Crystal record: Pr2S2Te (I4/mmm)

This crystal was built from Pr2O2Te (I4/mmm) by replacing O by S.

How was it computed?
VASP relaxed the cell in PBEsol, with PBE PAW potentials (S, Te, Pr), a 500 eV cutoff, Gaussian smearing of 0.1 eV. That geometry also served for the hybrid HSE06 (VASP). A copy was also relaxed with the machine-learned potential MACE-MPA-0.

Computing times, on virtual CPUs of a shared AMD EPYC server
Method | k-points | One run
PBEsol (VASP) | 9×9×9 | 5.2 min on 4 CPUs
r2SCAN+SOC (VASP) | 9×9×9 | 22 min on 16 CPUs
HSE06 (VASP) | 8×8×8 | 79 min on 16 CPUs
MACE-MPA-0 | n/a | under 1 s on 1 CPU
One run is the wall time to compute the 5-atom cell from scratch, at fixed geometry with those k-points, plus any analysis of its bands, orbitals and charges, which differs between methods. HSE06 (VASP) takes its exact exchange from every second k-point along each axis.

Spin-orbit coupling is left out of the properties listed below, though the crystal holds Te. The formation energy's elemental references include the S8 molecule. PBEsol: Without U the 4f levels lie too near the Fermi level. HSE06: An open 4f shell can settle in one of several states. The spins were started parallel, and another order may lie lower.

Where are the atoms?
The crystal is tetragonal (I4/mmm). Its primitive cell in POSCAR format:
Pr2S2Te
1.0
-4.4162 0 0
0 -4.4162 0
-2.2081 -2.2081 6.8342
S Te Pr
2 1 2
Direct
0.75 0.25 0.5
0.25 0.75 0.5
0 0 0
0.6373 0.6373 0.7254
0.3627 0.3627 0.2746

Pr has 4 S at 2.69 and 4 Te at 3.64 Å.

What is known of its stability?
At 0 K, MACE-MPA-0 finds it unstable against strain.

What does the calculation predict?
Method | Band gap (eV) | Formation energy (eV/atom) | Spin moment per atom (μB) | Volume per atom (Å³)
PBEsol | 0.00 | −1.649 | 0.80 | 26.66
HSE06 | 1.53 | n/a | 0.80 | n/a
MACE-MPA-0 | n/a | −1.650 | n/a | 30.81

It has no band gap in PBEsol. The hybrid M06 in the program VASP has no result, as it failed a test of convergence.